Relaxed structures: HfTiGe2

In HfTiGe2, every Hf atom was replaced by V, Zr or Nb. Each began in the structure of HfTiGe2, and the atoms and the lattice relaxed within its symmetry.

VTiGe2 (Cmmm), held on the lattice of HfTiGe2, relaxed in PBE (GPAW):
{"group": "Cmmm", "cell": {"a": 3.841, "b": 4.862, "c": 7.567}, "sites": [["Ge", "4l", 0, 0.5, 0.242], ["Ti", "2d", 0, 0, 0.5], ["V", "2a", 0, 0, 0]]}
